Crystal record: Zr3Ni2Si4 (C2/m)

The starting structure is a calculated one from the Alexandria database (agm003338103).

Structure relaxed by r2SCAN in our DFT code. Also run on that structure: the hybrid HSE06 (our DFT code). Relaxed separately: PBEsol (our DFT code) and the machine-learned potential SevenNet-l3i5.

Computing times, on virtual CPUs of a shared AMD EPYC server
Method | k-points | One run
r2SCAN (our DFT code) | 9×9×5 | 1.6 min on 1 CPU
r2SCAN (VASP) | 9×9×5 | not given
PBEsol (our DFT code) | 9×9×5 | 56 s on 1 CPU
r2SCAN+rVV10 (our DFT code) | 9×9×5 | 74 s on 1 CPU
r2SCAN-L (VASP) | 9×9×5 | not given
HSE06 (our DFT code) | 9×9×5 | 81 s on 8 CPUs
HSE12s (our DFT code) | 9×9×5 | 86 s on 8 CPUs
SevenNet-l3i5 | n/a | under 1 s on 1 CPU
One run is the wall time to compute the 9-atom cell from scratch, at fixed geometry with those k-points, plus any analysis of its bands, orbitals and charges, which differs between methods.

The properties listed below are for a state with no moment on Ni. HSE06 tends to make a metal's bands too wide and its moments too large, so a GGA is often nearer to measurement. The density of states is a broadened average over interpolated bands, and can be 20% or more from the value at the Fermi level itself.

Property | r2SCAN | HSE06 | PBEsol | SevenNet-l3i5
Formation energy (eV/atom) | −0.883 | n/a | −0.935 | −0.873
Volume per atom (Å³) | 15.34 | n/a | 15.08 | 15.54
Bulk modulus (GPa) | n/a | n/a | 168 | 159
Density of states at E_F (states/eV per atom) | 0.37 | 0.27 | 0.38 | n/a
Shear modulus (GPa) | n/a | n/a | 93 | 64
Debye temperature from elasticity (K) | n/a | n/a | 521 | 436
Highest phonon at Γ (cm⁻¹) | n/a | n/a | 455 | 408

It has no band gap in r2SCAN, and the states at the Fermi level are mainly Zr d and Ni d. It has none in HSE06 or HSE12s either.

At 0 K, PBEsol finds no imaginary vibration at the zone centre.

The crystal is monoclinic, C2/m (No. 12), with a = 9.688 Å, b = 3.919 Å, c = 7.670 Å, β = 108.6°. Its sites are Si 4i (0.097, 0, 0.418), 4i (0.720, 0, 0.070); Ni 4i (0.331, 0, 0.668); Zr 2a (0, 0, 0), 4i (0.371, 0, 0.306).